Relaxed structures: CaCu2O3

In CaCu2O3, every Cu atom was replaced by Mn, Co, Ni or Zn. Each began in the structure of CaCu2O3, and the atoms and the lattice relaxed within its symmetry.

CaCu2O3 (Pmmn), relaxed in r2SCAN (VASP):
{"group": "Pmmn", "origin": 2, "cell": {"a": 4.058, "b": 10.266, "c": 3.516}, "sites": [["Ca", "2a", 0.25, 0.25, 0.8802], ["Cu", "4e", 0.25, 0.5846, 0.623], ["O", "2b", 0.25, 0.75, 0.8414], ["O", "4e", 0.25, 0.0835, 0.4049]]}

CaCu2O3 (Pmmn), relaxed in PBEsol (VASP):
{"group": "Pmmn", "origin": 2, "cell": {"a": 4.058, "b": 10.072, "c": 3.556}, "sites": [["Ca", "2a", 0.25, 0.25, 0.8782], ["Cu", "4e", 0.25, 0.5855, 0.6276], ["O", "2b", 0.25, 0.75, 0.8604], ["O", "4e", 0.25, 0.0836, 0.4045]]}

CaMn2O3 (Immm), spin-polarized, relaxed in PBEsol (VASP):
{"group": "Immm", "cell": {"a": 3.178, "b": 4.623, "c": 9.439}, "sites": [["Ca", "2b", 0, 0.5, 0.5], ["Mn", "4j", 0, 0.5, 0.1677], ["O", "2c", 0, 0, 0.5], ["O", "4i", 0, 0, 0.1799]]}

CaCo2O3 (Cmmm), spin-polarized, unstable to distortion according to a learned potential, relaxed in r2SCAN (VASP):
{"group": "Cmmm", "cell": {"a": 3.877, "b": 11.537, "c": 3.219}, "sites": [["Ca", "2a", 0, 0, 0], ["Co", "4j", 0, 0.3341, 0.5], ["O", "2c", 0, 0.5, 0.5], ["O", "4j", 0, 0.1656, 0.5]]}

CaNi2O3 (Immm), spin-polarized, relaxed in PBEsol (VASP):
{"group": "Immm", "cell": {"a": 3.054, "b": 4.501, "c": 8.969}, "sites": [["Ca", "2b", 0, 0.5, 0.5], ["Ni", "4j", 0, 0.5, 0.166], ["O", "2c", 0, 0, 0.5], ["O", "4i", 0, 0, 0.1917]]}

CaZn2O3 (Pmmn), relaxed in PBEsol (VASP):
{"group": "Pmmn", "origin": 2, "cell": {"a": 4.469, "b": 9.558, "c": 3.202}, "sites": [["Ca", "2a", 0.25, 0.25, 0.7731], ["O", "2b", 0.25, 0.75, 0.0445], ["O", "4e", 0.25, 0.0656, 0.281], ["Zn", "4e", 0.25, 0.5694, 0.7621]]}

CaNi2O3 (Pmmn), held on the lattice of CaCu2O3, spin-polarized, relaxed in PBEsol (VASP) (doubtful):
{"group": "Pmmn", "origin": 2, "cell": {"a": 4.058, "b": 10.072, "c": 3.557}, "sites": [["Ca", "2a", 0.25, 0.25, 0.9109], ["Ni", "4e", 0.25, 0.5866, 0.608], ["O", "2b", 0.25, 0.75, 0.8088], ["O", "4e", 0.25, 0.0869, 0.4432]]}
